Computed properties of GeSSe (Pc)

GeSSe was modelled from GeSSe (I212121; itself made from GeSe2 by substitution) by rearranging the S and Se atoms into a pattern of space group Pc.

How was it computed?
Structure relaxed by PBEsol in the program VASP. Also run on that structure: GLLB-SC (GPAW). Relaxed separately: the machine-learned potential PET-MAD-S 1.6.

Computing times, on virtual CPUs of a shared server
Method | k-points | One run
PBEsol (VASP) | 4×4×3 | not given
GLLB-SC (GPAW) | 4×4×3 | 2.8 min on 2 CPUs
PET-MAD-S 1.6 | n/a | 1.1 s on 1 CPU
One run is the wall time to compute the 12-atom cell from scratch, at fixed geometry with those k-points, plus any analysis of its bands, orbitals and charges, which differs between methods.

The formation energy's elemental references include the S8 molecule.

What does the calculation predict?
Band gap (eV): PBEsol gives 1.76, GLLB-SC gives 3.07
Formation energy (eV/atom): PBEsol gives −0.276, PET-MAD-S 1.6 gives −0.364
Volume per atom (Å³): PBEsol gives 25.17, PET-MAD-S 1.6 gives 26.16
Bulk modulus (GPa): PET-MAD-S 1.6 gives 23
Harmonic-mean electron mass (m_e): PBEsol gives 0.657, GLLB-SC gives 0.698
Harmonic-mean hole mass (m_e): PBEsol gives 0.51, GLLB-SC gives 0.61

In PBEsol the gap is indirect; the valence edge is mainly Se p and S p; the conduction edge is mainly Ge s and Se p.

What is known of its stability?
At 0 K, PET-MAD-S 1.6 finds no imaginary vibration in a supercell of 48 atoms.

Where are the atoms?
Monoclinic, Pc (No. 7), with a = 6.158 Å, b = 8.068 Å, c = 6.140 Å, β = 98.0°
S 2a (0.611, 0.384, 0.111), 2a (0.133, 0.628, 0.136)
Se 2a (0.136, 0.126, 0.137), 2a (0.629, 0.128, 0.626)
Ge 2a (0.494, 0.619, 0.249), 2a (0.010, 0.132, 0.755)